Relaxed structures: Ac2NOCl

One point defect at a time was put into Ac2NOCl: N vacancy; Ac vacancy (next to 1 N and 3 O); N interstitial. The perfect cell has 30 atoms. Its lattice was held, and the atoms relaxed.

Ac2NOCl (P3m1), relaxed in r2SCAN:
{"group": "P3m1", "cell": {"a": 4.232, "c": 7.555}, "sites": [["Ac", "1a", 0, 0, 0.0018], ["Ac", "1c", "2/3", "1/3", 0.6045], ["Cl", "1b", "1/3", "2/3", 0.312], ["N", "1c", "2/3", "1/3", 0.9222], ["O", "1a", 0, 0, 0.6594]]}

A neutral N vacancy in Ac2NOCl (P3m1), 30-atom cell, spin-polarized, relaxed in r2SCAN:
{"group": "P31m", "cell": {"a": 7.33, "c": 15.11}, "sites": [["Ac", "1a", 0, 0, 0.2016], ["Ac", "1a", 0, 0, 0.6974], ["Ac", "2b", "1/3", "2/3", 0.1976], ["Ac", "2b", "1/3", "2/3", 0.6975], ["Ac", "3c", 0, 0.651, 0.9999], ["Ac", "3c", 0, 0.6666, 0.4991], ["Cl", "3c", 0, 0.3322, 0.8437], ["Cl", "3c", 0, 0.3346, 0.3441], ["N", "1a", 0, 0, 0.5385], ["N", "2b", "1/3", "2/3", 0.0384], ["N", "2b", "1/3", "2/3", 0.5387], ["O", "3c", 0, 0.6666, 0.67], ["O", "3c", 0, 0.6703, 0.1699]]}

A neutral N vacancy in Ac2NOCl (P3m1), 30-atom cell, spin-polarized, relaxed in PBEsol:
{"group": "P31m", "cell": {"a": 7.262, "c": 14.837}, "sites": [["Ac", "1a", 0, 0, 0.2037], ["Ac", "1a", 0, 0, 0.6985], ["Ac", "2b", "1/3", "2/3", 0.1987], ["Ac", "2b", "1/3", "2/3", 0.6987], ["Ac", "3c", 0, 0.6521, 0.9988], ["Ac", "3c", 0, 0.6666, 0.4984], ["Cl", "3c", 0, 0.3317, 0.8449], ["Cl", "3c", 0, 0.3356, 0.3436], ["N", "1a", 0, 0, 0.5379], ["N", "2b", "1/3", "2/3", 0.0376], ["N", "2b", "1/3", "2/3", 0.5382], ["O", "3c", 0, 0.6666, 0.6702], ["O", "3c", 0, 0.6713, 0.169]]}

A neutral Ac vacancy (next to 1 N and 3 O) in Ac2NOCl (P3m1), 30-atom cell, spin-polarized, relaxed in r2SCAN:
{"group": "P31m", "cell": {"a": 7.33, "c": 15.11}, "sites": [["Ac", "1a", 0, 0, 0.7044], ["Ac", "2b", "1/3", "2/3", 0.2069], ["Ac", "2b", "1/3", "2/3", 0.7032], ["Ac", "3c", 0, 0.666, 0.0056], ["Ac", "3c", 0, 0.6674, 0.501], ["Cl", "3c", 0, 0.3391, 0.8398], ["Cl", "3c", 0, 0.3458, 0.3577], ["N", "1a", 0, 0, 0.0073], ["N", "1a", 0, 0, 0.5407], ["N", "2b", "1/3", "2/3", 0.0226], ["N", "2b", "1/3", "2/3", 0.5404], ["O", "3c", 0, 0.6049, 0.1594], ["O", "3c", 0, 0.6678, 0.6707]]}

A neutral Ac vacancy (next to 1 N and 3 O) in Ac2NOCl (P3m1), 30-atom cell, spin-polarized, relaxed in PBEsol (doubtful):
{"group": "P31m", "cell": {"a": 7.262, "c": 14.837}, "sites": [["Ac", "1a", 0, 0, 0.706], ["Ac", "2b", "1/3", "2/3", 0.2079], ["Ac", "2b", "1/3", "2/3", 0.7046], ["Ac", "3c", 0, 0.6675, 0.5005], ["Ac", "3c", 0, 0.668, 0.0044], ["Cl", "3c", 0, 0.3398, 0.8405], ["Cl", "3c", 0, 0.3461, 0.3577], ["N", "1a", 0, 0, 0.005], ["N", "1a", 0, 0, 0.5406], ["N", "2b", "1/3", "2/3", 0.021], ["N", "2b", "1/3", "2/3", 0.5401], ["O", "3c", 0, 0.6063, 0.1598], ["O", "3c", 0, 0.6678, 0.6712]]}

A neutral N interstitial in Ac2NOCl (P3m1), 30-atom cell, spin-polarized, relaxed in r2SCAN:
31
Lattice="6.3476 3.6648 0 6.3476 -3.6648 0 0 0 -15.1101" pbc="T T T"
N 6.431 -1.174 -14.651
N 2.126 -1.2 -14.515
N 4.256 2.441 -14.515
N 5.293 -1.831 -14.322
O 8.462 -0.001 -12.556
O 0.119 0.002 -12.427
O 4.293 0.102 -12.427
Ac 2.194 -1.189 -12.117
Ac 6.36 -1.214 -12.05
Ac 10.647 -1.171 -12.117
Cl 4.293 -2.408 -9.889
Cl 8.485 -2.376 -9.891
Cl 6.417 1.207 -9.891
Ac 0.034 0.017 -7.584
Ac 4.264 0.021 -7.584
Ac 8.492 0.016 -7.58
N 2.15 -1.202 -6.983
N 6.375 -1.206 -6.981
N 4.266 2.463 -6.983
O 0.03 0.014 -4.997
O 4.259 0.019 -4.997
O 8.489 0.014 -5
Ac 2.145 -1.207 -4.589
Ac 6.372 -1.207 -4.587
Ac 10.607 -1.204 -4.589
Cl 4.246 -2.435 -2.4
Cl 8.471 -2.418 -2.384
Cl 6.373 1.215 -2.384
Ac 4.13 0.09 -0.094
Ac 6.374 3.531 -0.094
Ac 8.587 0.071 -0.001

A neutral N interstitial in Ac2NOCl (P3m1), 30-atom cell, spin-polarized, relaxed in PBEsol:
31
Lattice="6.2894 3.6312 0 6.2894 -3.6312 0 0 0 -14.837" pbc="T T T"
Ac 8.456 0.04 -14.824
N 2.082 -1.182 -14.317
N 6.325 -1.19 -14.318
N 4.21 2.394 -14.317
N 5.198 -1.84 -13.891
O 8.434 0.028 -12.344
O 0.151 -0.036 -12.245
O 4.238 0.149 -12.245
Ac 2.208 -1.17 -11.899
Ac 10.573 -1.134 -11.899
Ac 6.31 -1.198 -11.816
Cl 4.247 -2.389 -9.702
Cl 8.436 -2.362 -9.715
Cl 6.365 1.225 -9.715
Ac 0.04 0.019 -7.46
Ac 4.23 0.025 -7.46
Ac 8.419 0.019 -7.458
N 2.137 -1.189 -6.863
N 6.321 -1.192 -6.862
N 10.521 -1.186 -6.863
O 0.035 0.016 -4.903
O 4.225 0.022 -4.903
O 8.414 0.016 -4.904
Ac 2.131 -1.194 -4.487
Ac 6.317 -1.194 -4.484
Ac 10.513 -1.189 -4.487
Cl 4.211 -2.411 -2.344
Cl 8.399 -2.404 -2.336
Cl 6.31 1.213 -2.336
Ac 4.085 0.045 -0.132
Ac 6.274 3.515 -0.132
